Crystal record: SiGeSeS3 (P1)

This crystal was derived from SnGeS4 (I-4; itself made from GeS2 by substitution) by replacing 25% of the S by Se in an ordered pattern, then replacing Sn by Si.

GPAW relaxed the cell in PBEsol, with GPAW's PBE PAW data sets, plane waves to 550 eV, Gaussian smearing of 0.02 eV. That geometry also served for the hybrid HSE06@PBE (GPAW). A copy was also relaxed with the machine-learned potential PET-MAD-S 1.6.

Computing times, on virtual CPUs of a shared server
Method | k-points | One run
PBEsol (GPAW) | 5×5×7 | 2.8 min on 2 CPUs
GLLB-SC (GPAW) | 5×5×7 | 98 s on 2 CPUs
HSE06@PBE (GPAW) | 3×3×4 | 58 s on 2 CPUs
PET-MAD-S 1.6 | n/a | under 1 s on 1 CPU
One run is the wall time to compute the 6-atom cell from scratch, at fixed geometry with those k-points, plus any analysis of its bands, orbitals and charges, which differs between methods.

The HSE06@PBE k-mesh misses a band edge, which was reached by a step of 0.28 eV along the PBEsol bands. The formation energy's elemental references include the S8 molecule.

The crystal is triclinic (P1). Its primitive cell in JSON:
{"lattice_angstrom": [[-3.3829, -1.3939, -4.6585], [-3.392, 4.9872, 0.0872], [5.9305, 0.0966, -0.1273]], "species": ["Se", "S", "S", "S", "Ge", "Si"], "fractional": [[0.6229, 0.6123, 0.4934], [0.3925, 0.9028, 0.0362], [0.1064, 0.1311, 0.4944], [0.8728, 0.3561, 0.9704], [0.0031, 0.0042, 0.0059], [0.7524, 0.2434, 0.4997]]}

Method | Band gap (eV) | Formation energy (eV/atom) | Volume per atom (Å³) | Bulk modulus (GPa)
PBEsol | 1.87 | −0.458 | 23.56 | n/a
HSE06@PBE | 2.93 | n/a | n/a | n/a
PET-MAD-S 1.6 | n/a | −0.552 | 24.29 | 26

In PBEsol the gap is indirect; the valence edge is mainly S p and Se p; the conduction edge is mainly Ge s and S p.

At 0 K, PET-MAD-S 1.6 finds no imaginary vibration in a supercell of 48 atoms.